Relaxed structures: BaPb2Te3

Biaxial strain was applied to BaPb2Te3 in the (0001) plane. Positive strain is tensile. Indices refer to the conventional cell of the ordered crystal (P-3m1). On the cubic axes of the simpler crystal in which Ba and Pb aren't told apart, (0001) is of the type {111}. The atoms and the rest of the lattice relaxed, so that the only stress is the imposed one.

BaPb2Te3 (P-3m1), relaxed in AM05 (VASP):
{"group": "P-3m1", "cell": {"a": 4.693, "c": 11.53}, "sites": [["Ba", "1a", 0, 0, 0], ["Pb", "2d", "1/3", "2/3", 0.3418], ["Te", "1b", 0, 0, 0.5], ["Te", "2d", "1/3", "2/3", 0.8167]]}

BaPb2Te3 (P-3m1), relaxed in rMS-RPBEl (VASP):
{"group": "P-3m1", "cell": {"a": 4.762, "c": 11.659}, "sites": [["Ba", "1a", 0, 0, 0], ["Pb", "2d", "1/3", "2/3", 0.343], ["Te", "1b", 0, 0, 0.5], ["Te", "2d", "1/3", "2/3", 0.8149]]}

BaPb2Te3 (P-3m1), -1% biaxial strain in the (0001) plane, relaxed in HSE06 (VASP):
{"group": "P-3m1", "cell": {"a": 4.681, "c": 11.723}, "sites": [["Ba", "1a", 0, 0, 0], ["Pb", "2d", "1/3", "2/3", 0.3416], ["Te", "1b", 0, 0, 0.5], ["Te", "2d", "1/3", "2/3", 0.8167]]}

BaPb2Te3 (P-3m1), -1% biaxial strain in the (0001) plane, relaxed in PBEsol (GPAW):
{"group": "P-3m1", "cell": {"a": 4.621, "c": 11.617}, "sites": [["Ba", "1a", 0, 0, 0], ["Pb", "2d", "1/3", "2/3", 0.3421], ["Te", "1b", 0, 0, 0.5], ["Te", "2d", "1/3", "2/3", 0.8157]]}

BaPb2Te3 (P-3m1), -1% biaxial strain in the (0001) plane, relaxed in r2SCAN (VASP):
{"group": "P-3m1", "cell": {"a": 4.699, "c": 11.765}, "sites": [["Ba", "1a", 0, 0, 0], ["Pb", "2d", "1/3", "2/3", 0.3418], ["Te", "1b", 0, 0, 0.5], ["Te", "2d", "1/3", "2/3", 0.8168]]}

BaPb2Te3 (P-3m1), -1% biaxial strain in the (0001) plane, relaxed in AM05 (VASP):
{"group": "P-3m1", "cell": {"a": 4.646, "c": 11.652}, "sites": [["Ba", "1a", 0, 0, 0], ["Pb", "2d", "1/3", "2/3", 0.3416], ["Te", "1b", 0, 0, 0.5], ["Te", "2d", "1/3", "2/3", 0.8168]]}

BaPb2Te3 (P-3m1), -1% biaxial strain in the (0001) plane, relaxed in rMS-RPBEl (VASP):
{"group": "P-3m1", "cell": {"a": 4.714, "c": 11.775}, "sites": [["Ba", "1a", 0, 0, 0], ["Pb", "2d", "1/3", "2/3", 0.3428], ["Te", "1b", 0, 0, 0.5], ["Te", "2d", "1/3", "2/3", 0.815]]}

BaPb2Te3 (P-3m1), -0.5% biaxial strain in the (0001) plane, relaxed in HSE06 (VASP):
{"group": "P-3m1", "cell": {"a": 4.705, "c": 11.66}, "sites": [["Ba", "1a", 0, 0, 0], ["Pb", "2d", "1/3", "2/3", 0.3416], ["Te", "1b", 0, 0, 0.5], ["Te", "2d", "1/3", "2/3", 0.8167]]}

BaPb2Te3 (P-3m1), -0.5% biaxial strain in the (0001) plane, relaxed in PBEsol (GPAW):
{"group": "P-3m1", "cell": {"a": 4.644, "c": 11.554}, "sites": [["Ba", "1a", 0, 0, 0], ["Pb", "2d", "1/3", "2/3", 0.3422], ["Te", "1b", 0, 0, 0.5], ["Te", "2d", "1/3", "2/3", 0.8156]]}

BaPb2Te3 (P-3m1), -0.5% biaxial strain in the (0001) plane, relaxed in r2SCAN (VASP):
{"group": "P-3m1", "cell": {"a": 4.723, "c": 11.704}, "sites": [["Ba", "1a", 0, 0, 0], ["Pb", "2d", "1/3", "2/3", 0.3418], ["Te", "1b", 0, 0, 0.5], ["Te", "2d", "1/3", "2/3", 0.8168]]}

BaPb2Te3 (P-3m1), -0.5% biaxial strain in the (0001) plane, relaxed in AM05 (VASP):
{"group": "P-3m1", "cell": {"a": 4.669, "c": 11.591}, "sites": [["Ba", "1a", 0, 0, 0], ["Pb", "2d", "1/3", "2/3", 0.3417], ["Te", "1b", 0, 0, 0.5], ["Te", "2d", "1/3", "2/3", 0.8167]]}

BaPb2Te3 (P-3m1), -0.5% biaxial strain in the (0001) plane, relaxed in rMS-RPBEl (VASP):
{"group": "P-3m1", "cell": {"a": 4.738, "c": 11.719}, "sites": [["Ba", "1a", 0, 0, 0], ["Pb", "2d", "1/3", "2/3", 0.3429], ["Te", "1b", 0, 0, 0.5], ["Te", "2d", "1/3", "2/3", 0.815]]}

BaPb2Te3 (P-3m1), +0.5% biaxial strain in the (0001) plane, relaxed in HSE06 (VASP):
{"group": "P-3m1", "cell": {"a": 4.752, "c": 11.542}, "sites": [["Ba", "1a", 0, 0, 0], ["Pb", "2d", "1/3", "2/3", 0.3418], ["Te", "1b", 0, 0, 0.5], ["Te", "2d", "1/3", "2/3", 0.8165]]}

BaPb2Te3 (P-3m1), +0.5% biaxial strain in the (0001) plane, relaxed in PBEsol (GPAW):
{"group": "P-3m1", "cell": {"a": 4.691, "c": 11.427}, "sites": [["Ba", "1a", 0, 0, 0], ["Pb", "2d", "1/3", "2/3", 0.3424], ["Te", "1b", 0, 0, 0.5], ["Te", "2d", "1/3", "2/3", 0.8155]]}

BaPb2Te3 (P-3m1), +0.5% biaxial strain in the (0001) plane, relaxed in r2SCAN (VASP):
{"group": "P-3m1", "cell": {"a": 4.77, "c": 11.584}, "sites": [["Ba", "1a", 0, 0, 0], ["Pb", "2d", "1/3", "2/3", 0.342], ["Te", "1b", 0, 0, 0.5], ["Te", "2d", "1/3", "2/3", 0.8167]]}

BaPb2Te3 (P-3m1), +0.5% biaxial strain in the (0001) plane, relaxed in AM05 (VASP):
{"group": "P-3m1", "cell": {"a": 4.716, "c": 11.469}, "sites": [["Ba", "1a", 0, 0, 0], ["Pb", "2d", "1/3", "2/3", 0.3419], ["Te", "1b", 0, 0, 0.5], ["Te", "2d", "1/3", "2/3", 0.8167]]}

BaPb2Te3 (P-3m1), +0.5% biaxial strain in the (0001) plane, relaxed in rMS-RPBEl (VASP):
{"group": "P-3m1", "cell": {"a": 4.786, "c": 11.601}, "sites": [["Ba", "1a", 0, 0, 0], ["Pb", "2d", "1/3", "2/3", 0.3431], ["Te", "1b", 0, 0, 0.5], ["Te", "2d", "1/3", "2/3", 0.8149]]}

BaPb2Te3 (P-3m1), +1% biaxial strain in the (0001) plane, relaxed in HSE06 (VASP):
{"group": "P-3m1", "cell": {"a": 4.776, "c": 11.482}, "sites": [["Ba", "1a", 0, 0, 0], ["Pb", "2d", "1/3", "2/3", 0.3419], ["Te", "1b", 0, 0, 0.5], ["Te", "2d", "1/3", "2/3", 0.8165]]}

BaPb2Te3 (P-3m1), +1% biaxial strain in the (0001) plane, relaxed in PBEsol (GPAW):
{"group": "P-3m1", "cell": {"a": 4.714, "c": 11.362}, "sites": [["Ba", "1a", 0, 0, 0], ["Pb", "2d", "1/3", "2/3", 0.3425], ["Te", "1b", 0, 0, 0.5], ["Te", "2d", "1/3", "2/3", 0.8155]]}

BaPb2Te3 (P-3m1), +1% biaxial strain in the (0001) plane, relaxed in r2SCAN (VASP):
{"group": "P-3m1", "cell": {"a": 4.794, "c": 11.523}, "sites": [["Ba", "1a", 0, 0, 0], ["Pb", "2d", "1/3", "2/3", 0.3421], ["Te", "1b", 0, 0, 0.5], ["Te", "2d", "1/3", "2/3", 0.8167]]}

BaPb2Te3 (P-3m1), +1% biaxial strain in the (0001) plane, relaxed in AM05 (VASP):
{"group": "P-3m1", "cell": {"a": 4.74, "c": 11.406}, "sites": [["Ba", "1a", 0, 0, 0], ["Pb", "2d", "1/3", "2/3", 0.342], ["Te", "1b", 0, 0, 0.5], ["Te", "2d", "1/3", "2/3", 0.8166]]}

BaPb2Te3 (P-3m1), +1% biaxial strain in the (0001) plane, relaxed in rMS-RPBEl (VASP):
{"group": "P-3m1", "cell": {"a": 4.81, "c": 11.544}, "sites": [["Ba", "1a", 0, 0, 0], ["Pb", "2d", "1/3", "2/3", 0.3431], ["Te", "1b", 0, 0, 0.5], ["Te", "2d", "1/3", "2/3", 0.8148]]}

BaPb2Te3 (P-3m1), +1% biaxial strain in the (0001) plane, other dimensions held, relaxed in HSE06 (VASP):
{"group": "P-3m1", "cell": {"a": 4.776, "c": 11.59}, "sites": [["Ba", "1a", 0, 0, 0], ["Pb", "2d", "1/3", "2/3", 0.3418], ["Te", "1b", 0, 0, 0.5], ["Te", "2d", "1/3", "2/3", 0.8165]]}

BaPb2Te3 (P-3m1), +1% biaxial strain in the (0001) plane, other dimensions held, relaxed in PBEsol (GPAW):
{"group": "P-3m1", "cell": {"a": 4.714, "c": 11.491}, "sites": [["Ba", "1a", 0, 0, 0], ["Pb", "2d", "1/3", "2/3", 0.3424], ["Te", "1b", 0, 0, 0.5], ["Te", "2d", "1/3", "2/3", 0.8155]]}

BaPb2Te3 (P-3m1), +1% biaxial strain in the (0001) plane, other dimensions held, relaxed in r2SCAN (VASP):
{"group": "P-3m1", "cell": {"a": 4.794, "c": 11.645}, "sites": [["Ba", "1a", 0, 0, 0], ["Pb", "2d", "1/3", "2/3", 0.342], ["Te", "1b", 0, 0, 0.5], ["Te", "2d", "1/3", "2/3", 0.8167]]}

BaPb2Te3 (P-3m1), +1% biaxial strain in the (0001) plane, other dimensions held, relaxed in AM05 (VASP):
{"group": "P-3m1", "cell": {"a": 4.74, "c": 11.53}, "sites": [["Ba", "1a", 0, 0, 0], ["Pb", "2d", "1/3", "2/3", 0.3418], ["Te", "1b", 0, 0, 0.5], ["Te", "2d", "1/3", "2/3", 0.8167]]}

BaPb2Te3 (P-3m1), +1% biaxial strain in the (0001) plane, other dimensions held, relaxed in rMS-RPBEl (VASP):
{"group": "P-3m1", "cell": {"a": 4.81, "c": 11.659}, "sites": [["Ba", "1a", 0, 0, 0], ["Pb", "2d", "1/3", "2/3", 0.343], ["Te", "1b", 0, 0, 0.5], ["Te", "2d", "1/3", "2/3", 0.8149]]}
